Crystal record: MoNbAs2 (P-3m1)

This crystal was built from CrWAs2 (P-3m1; itself made from CrAs by substitution) by replacing Cr by Mo, then replacing W by Nb.

How was it computed?
Structure relaxed by PBEsol in our DFT code. Relaxed separately: the machine-learned potential SevenNet-0 and PBE (GPAW).

Computing times, on virtual CPUs of a shared Intel Xeon (Granite Rapids) server
Method | k-points | One run
PBEsol (our DFT code) | 12×12×5 | not given
PBE (GPAW) | 12×12×5 | 1.9 min on 1 CPU
MS2 (GPAW) | 12×12×5 | 2.6 min on 2 CPUs
SevenNet-0 | n/a | under 1 s on 1 CPU
One run is the wall time to compute the 4-atom cell from scratch, at fixed geometry with those k-points, plus any analysis of its bands, orbitals and charges, which differs between methods.

The density of states is a broadened average over interpolated bands, and can be 20% or more from the value at the Fermi level itself. The Fermi velocity is from interpolated bands, which at times puts it 10 to 20% too low.

Where are the atoms?
data_MoNbAs2
_symmetry_space_group_name_H-M 'P-3m1'
_symmetry_Int_Tables_number 164
_cell_length_a 3.324
_cell_length_b 3.324
_cell_length_c 6.856
_cell_angle_alpha 90
_cell_angle_beta 90
_cell_angle_gamma 120
loop_
_atom_site_label
_atom_site_fract_x
_atom_site_fract_y
_atom_site_fract_z
Mo1 0 0 0
As1 0.3333 0.6667 0.244
Nb1 0 0 0.5

What is known of its stability?
At 0 K, PBEsol finds no imaginary vibration at the zone centre, though SevenNet-0 finds it unstable, with imaginary vibration in a supercell of 16 atoms (down to 73i cm⁻¹).

What does the calculation predict?
Property | PBEsol | SevenNet-0 | PBE
Formation energy (eV/atom) | −0.477 | −0.449 | −0.420
Volume per atom (Å³) | 16.40 | 16.96 | 16.96
Bulk modulus (GPa) | 186 | 158 | n/a
Density of states at E_F (states/eV per atom) | 0.45 | n/a | 0.48
Shear modulus (GPa) | 119 | 54 | n/a
Debye temperature from elasticity (K) | 483 | 331 | n/a
Highest phonon at Γ (cm⁻¹) | 275 | 246 | n/a
Mean Fermi velocity (10⁵ m/s) | 4.2 | n/a | 4.0

It has no band gap in PBEsol, and the states at the Fermi level are mainly Mo d and Nb d.